Relaxed structures: TiCo2Pt

The amount of Au in TiCo2Pt was varied, by putting it in place of one Pt atom in cells of 32 and 16 atoms. In each cell the atoms and the lattice relaxed.

TiCo2Pt (P4/mmm), relaxed in PBEsol:
{"group": "P4/mmm", "cell": {"a": 3.691, "c": 3.599}, "sites": [["Co", "2e", 0, 0.5, 0.5], ["Pt", "1c", 0.5, 0.5, 0], ["Ti", "1a", 0, 0, 0]]}

TiCo2Pt (P4/mmm), relaxed in HSE06 (doubtful: a missing or small moment may come from starting with too little spin, or none):
{"group": "P4/mmm", "cell": {"a": 3.685, "c": 3.63}, "sites": [["Co", "2e", 0, 0.5, 0.5], ["Pt", "1c", 0.5, 0.5, 0], ["Ti", "1a", 0, 0, 0]]}

Au substituting for Pt in TiCo2Pt (P4/mmm), 12.5% Au, spin-polarized, relaxed in r2SCAN (doubtful: the cells may be in different spin or electronic states, so their differences needn't come from the stated change):
{"group": "I4/mmm", "cell": {"a": 7.418, "c": 15.039}, "sites": [["Au", "2b", 0, 0, 0.5], ["Co", "16n", 0, 0.2498, 0.1251], ["Co", "16n", 0, 0.2511, 0.3749], ["Pt", "2a", 0, 0, 0], ["Pt", "4c", 0, 0.5, 0], ["Pt", "4d", 0, 0.5, 0.25], ["Pt", "4e", 0, 0, 0.2504], ["Ti", "8f", 0.25, 0.25, 0.25], ["Ti", "8h", 0.2459, 0.2459, 0]]}

Au substituting for Pt in TiCo2Pt (P4/mmm), 12.5% Au, spin-polarized, relaxed in PBEsol:
{"group": "I4/mmm", "cell": {"a": 7.417, "c": 14.471}, "sites": [["Au", "2b", 0, 0, 0.5], ["Co", "16n", 0, 0.25, 0.125], ["Co", "16n", 0, 0.2512, 0.3746], ["Pt", "2a", 0, 0, 0], ["Pt", "4c", 0, 0.5, 0], ["Pt", "4d", 0, 0.5, 0.25], ["Pt", "4e", 0, 0, 0.2503], ["Ti", "8f", 0.25, 0.25, 0.25], ["Ti", "8h", 0.2466, 0.2466, 0]]}

Au substituting for Pt in TiCo2Pt (P4/mmm), 25% Au, spin-polarized, relaxed in r2SCAN (doubtful: the cells may be in different spin or electronic states, so their differences needn't come from the stated change):
{"group": "I4/mmm", "cell": {"a": 7.451, "c": 7.474}, "sites": [["Au", "2b", 0, 0, 0.5], ["Co", "16n", 0, 0.251, 0.2499], ["Pt", "2a", 0, 0, 0], ["Pt", "4c", 0, 0.5, 0], ["Ti", "8h", 0.246, 0.246, 0]]}

Au substituting for Pt in TiCo2Pt (P4/mmm), 25% Au, spin-polarized, relaxed in PBEsol:
{"group": "I4/mmm", "cell": {"a": 7.441, "c": 7.222}, "sites": [["Au", "2a", 0, 0, 0], ["Co", "16n", 0, 0.2512, 0.2506], ["Pt", "2b", 0, 0, 0.5], ["Pt", "4c", 0, 0.5, 0], ["Ti", "8h", 0.2464, 0.2464, 0.5]]}

Au substituting for Pt in TiCo2Pt (P4/mmm), 25% Au, spin-polarized, relaxed in HSE06 (doubtful: it relaxed to a cell whose proportions differ from the given one's by over 8%):
{"group": "I4/mmm", "cell": {"a": 7.369, "c": 8.106}, "sites": [["Au", "2b", 0, 0, 0.5], ["Co", "16n", 0, 0.2507, 0.2504], ["Pt", "2a", 0, 0, 0], ["Pt", "4c", 0, 0.5, 0], ["Ti", "8h", 0.2446, 0.2446, 0]]}
